Relaxed structures: SbNbS4

In SbNbS4, one Nb atom in 4 was replaced by Ti, Zr or Mo. All runs used one cell of 24 atoms, in which the atoms and the lattice relaxed.

Ti substituting for Nb in SbNbS4 (P3m1), 1 in 4, relaxed in PBE+D3(BJ) (VASP):
{"group": "P3m1", "cell": {"a": 7.008, "c": 11.677}, "sites": [["Nb", "3d", 0.0001, 0.5, 0.1256], ["S", "1a", 0, 0, 0.7636], ["S", "1b", "1/3", "2/3", 0.2518], ["S", "1c", "2/3", "1/3", 0.4852], ["S", "1c", "2/3", "1/3", 0.9992], ["S", "3d", 0.0004, 0.5002, 0.7635], ["S", "3d", 0.1648, 0.3297, 0.0021], ["S", "3d", 0.1667, 0.3334, 0.4853], ["S", "3d", 0.3301, 0.165, 0.2491], ["Sb", "1b", "1/3", "2/3", 0.6243], ["Sb", "3d", 0.3333, 0.1667, 0.6245], ["Ti", "1a", 0, 0, 0.1256]]}

Zr substituting for Nb in SbNbS4 (P3m1), 1 in 4, relaxed in PBE+D3(BJ) (VASP):
{"group": "P3m1", "cell": {"a": 7.067, "c": 11.705}, "sites": [["Nb", "3d", 0.5002, 0.0005, 0.1259], ["S", "1a", 0, 0, 0.7619], ["S", "1b", "1/3", "2/3", 0.2508], ["S", "1c", "2/3", "1/3", 0.0005], ["S", "1c", "2/3", "1/3", 0.4862], ["S", "3d", 0.1669, 0.3339, 0.4863], ["S", "3d", 0.1712, 0.3423, 0.9995], ["S", "3d", 0.3424, 0.1712, 0.2522], ["S", "3d", 0.5002, 0.0004, 0.7621], ["Sb", "1b", "1/3", "2/3", 0.6244], ["Sb", "3d", 0.3333, 0.1667, 0.6242], ["Zr", "1a", 0, 0, 0.1254]]}

Mo substituting for Nb in SbNbS4 (P3m1), 1 in 4, relaxed in PBE+D3(BJ) (VASP):
24
Lattice="-3.525 -6.0777 -0.0163 7.0259 0.0139 0.0163 0.0271 0.0156 11.6492" pbc="T T T"
S 3.491 -0.001 0.025
S -1.692 -2.993 0.224
Nb -1.898 -5.246 1.43
Nb 3.28 -2.031 1.446
Mo 0.332 -1.824 1.383
Nb 1.666 -5.097 1.586
S -0.023 -3.952 2.8
S 5.338 -1.054 2.816
S 3.465 -4.058 2.934
S 1.842 -0.953 3.064
S 0.002 -6.058 5.641
S 5.269 -3.017 5.648
S 1.752 -3.019 5.654
S 7.033 0.016 5.67
Sb -0.002 -4.038 7.257
Sb 3.511 -4.031 7.267
Sb 1.764 -0.998 7.289
Sb 5.274 -0.993 7.273
S 1.745 -5.051 8.875
S -1.757 -5.043 8.88
S -0.001 -2.017 8.884
S 3.526 -2.01 8.897
S 3.458 -6.033 11.58
S 1.751 -3.076 11.58
